Pt6InP (P4/mmm)

Pt6InP was modelled from Pt6InSb (P4/mmm; itself made from Pt3Pb by substitution) by replacing Sb by P.

We optimised the atoms and lattice with plane-wave PBE in VASP, keeping the symmetry. For comparison we relaxed it with the machine-learned potential PET-MAD-S 1.6.

Computing times, on virtual CPUs of a shared server
Method | k-points | One run
PBE (VASP) | 10×10×5 | 2.8 min on 1 CPU
TPSS (VASP) | 10×10×5 | 2.2 min on 4 CPUs
PET-MAD-S 1.6 | n/a | under 1 s on 1 CPU
One run is the wall time to compute the 8-atom cell from scratch, at fixed geometry with those k-points, plus any analysis of its bands, orbitals and charges, which differs between methods.

A machine-learned potential finds that this structure, once disturbed, distorts and gains at least 119 meV per atom. The density of states is a broadened average over interpolated bands, and can be 20% or more from the value at the Fermi level itself. The formation energy's elemental references include orthorhombic P.

The crystal is tetragonal (P4/mmm). Its primitive cell in POSCAR format:
Pt6InP
1.0
4.0401 0 0
0 4.0401 0
0 0 7.8074
In P Pt
1 1 6
Direct
0 0 0.5
0 0 0
0 0.5 0.2372
0.5 0.5 0
0.5 0 0.2372
0 0.5 0.7628
0.5 0.5 0.5
0.5 0 0.7628

Method | Formation energy (eV/atom) | Volume per atom (Å³) | Bulk modulus (GPa) | Density of states at E_F (states/eV per atom)
PBE | −0.133 | 15.93 | n/a | 0.73
PET-MAD-S 1.6 | −0.182 | 15.42 | 192 | n/a

It has no band gap in PBE, and the states at the Fermi level are mainly Pt d.

At 0 K, PET-MAD-S 1.6 finds it unstable, with imaginary vibration at the zone centre (down to 212i cm⁻¹).